Relaxed structures: TaCoNi2Al4

In TaCoNi2Al4, every Ni atom was replaced by Cu, Ag or Pt. Each began in the structure of TaCoNi2Al4, and the atoms and the lattice relaxed within its symmetry.

TaCoNi2Al4 (P4/mmm), spin-polarized, relaxed in PBEsol (VASP):
{"group": "P4/mmm", "cell": {"a": 3.952, "c": 6.631}, "sites": [["Al", "4i", 0, 0.5, 0.2759], ["Co", "1a", 0, 0, 0], ["Ni", "1b", 0, 0, 0.5], ["Ni", "1d", 0.5, 0.5, 0.5], ["Ta", "1c", 0.5, 0.5, 0]]}

TaCoNi2Al4 (P4/mmm), spin-polarized, relaxed in LDA (GPAW):
{"group": "P4/mmm", "cell": {"a": 3.918, "c": 6.557}, "sites": [["Al", "4i", 0, 0.5, 0.276], ["Co", "1a", 0, 0, 0], ["Ni", "1b", 0, 0, 0.5], ["Ni", "1d", 0.5, 0.5, 0.5], ["Ta", "1c", 0.5, 0.5, 0]]}

TaCoCu2Al4 (P4/mmm), spin-polarized, unstable to distortion according to a learned potential, relaxed in LDA (GPAW):
{"group": "P4/mmm", "cell": {"a": 3.993, "c": 6.603}, "sites": [["Al", "4i", 0, 0.5, 0.262], ["Co", "1a", 0, 0, 0], ["Cu", "1b", 0, 0, 0.5], ["Cu", "1d", 0.5, 0.5, 0.5], ["Ta", "1c", 0.5, 0.5, 0]]}

TaCoAg2Al4 (P4/mmm), spin-polarized, relaxed in LDA (GPAW):
{"group": "P4/mmm", "cell": {"a": 3.893, "c": 7.782}, "sites": [["Ag", "1b", 0, 0, 0.5], ["Ag", "1d", 0.5, 0.5, 0.5], ["Al", "4i", 0, 0.5, 0.2358], ["Co", "1a", 0, 0, 0], ["Ta", "1c", 0.5, 0.5, 0]]}

TaCoPt2Al4 (P4/mmm), spin-polarized, relaxed in LDA (GPAW):
{"group": "P4/mmm", "cell": {"a": 4.004, "c": 6.936}, "sites": [["Al", "4i", 0, 0.5, 0.252], ["Co", "1a", 0, 0, 0], ["Pt", "1b", 0, 0, 0.5], ["Pt", "1d", 0.5, 0.5, 0.5], ["Ta", "1c", 0.5, 0.5, 0]]}

TaCoPt2Al4 (P4/mmm), held on the lattice of TaCoNi2Al4, spin-polarized, relaxed in PBEsol (VASP):
{"group": "P4/mmm", "cell": {"a": 3.952, "c": 6.631}, "sites": [["Al", "4i", 0, 0.5, 0.2502], ["Co", "1a", 0, 0, 0], ["Pt", "1b", 0, 0, 0.5], ["Pt", "1d", 0.5, 0.5, 0.5], ["Ta", "1c", 0.5, 0.5, 0]]}

TaCoPt2Al4 (P4/mmm), held on the lattice of TaCoNi2Al4, spin-polarized, relaxed in LDA (GPAW):
{"group": "P4/mmm", "cell": {"a": 3.918, "c": 6.557}, "sites": [["Al", "4i", 0, 0.5, 0.2491], ["Co", "1a", 0, 0, 0], ["Pt", "1b", 0, 0, 0.5], ["Pt", "1d", 0.5, 0.5, 0.5], ["Ta", "1c", 0.5, 0.5, 0]]}
